Crystal record: LiBiZr2O6 (R3)

LiBiZr2O6 was modelled from LiBiTi2O6 (R3) by replacing Ti by Zr.

We optimised the atoms and lattice with plane-wave PBEsol in VASP, keeping the symmetry. For comparison we relaxed it with the machine-learned potential MACE-MPA-0.

Computing times, on virtual CPUs of a shared server
Method | k-points | One run
PBEsol (VASP) | 6×6×6 | 3 min on 1 CPU
MACE-MPA-0 | n/a | under 1 s on 1 CPU
One run is the wall time to compute the 10-atom cell from scratch, at fixed geometry with those k-points, plus any analysis of its bands, orbitals and charges, which differs between methods.

Spin-orbit coupling is left out of the properties listed below, though the crystal holds Bi. In PBEsol, the valence edge lies off the points of symmetry and was only roughly located, which at times puts the hole mass 10% or more off.

data_LiBiZr2O6
_symmetry_space_group_name_H-M 'R3'
_symmetry_Int_Tables_number 146
_cell_length_a 5.619
_cell_length_b 5.619
_cell_length_c 14.332
_cell_angle_alpha 90
_cell_angle_beta 90
_cell_angle_gamma 120
loop_
_atom_site_label
_atom_site_fract_x
_atom_site_fract_y
_atom_site_fract_z
Li1 0 0 0.3047
O1 0.266 0.352 0.077
O2 0.4081 0.0241 0.2406
Zr1 0 0 0.0095
Zr2 0 0 0.5108
Bi1 0 0 0.7878

Li has 6 O at 2.21 to 2.41 Å; Zr has 6 O at 2.03 to 2.18 Å; Bi has 6 O at 2.35 to 2.39 Å.

Property | Method and value
Band gap (eV) | PBEsol gives 3.10
Formation energy (eV/atom) | PBEsol gives −2.701, MACE-MPA-0 gives −2.716
Volume per atom (Å³) | PBEsol gives 13.06, MACE-MPA-0 gives 13.92
Bulk modulus (GPa) | MACE-MPA-0 gives 82
Harmonic-mean electron mass (m_e) | PBEsol gives 0.714
Harmonic-mean hole mass (m_e) | PBEsol gives 2.92

In PBEsol the gap is nearly direct; the valence edge is mainly O p; the conduction edge is mainly Bi p, O p and Zr d.

At 0 K, MACE-MPA-0 finds no imaginary vibration in a supercell of 80 atoms.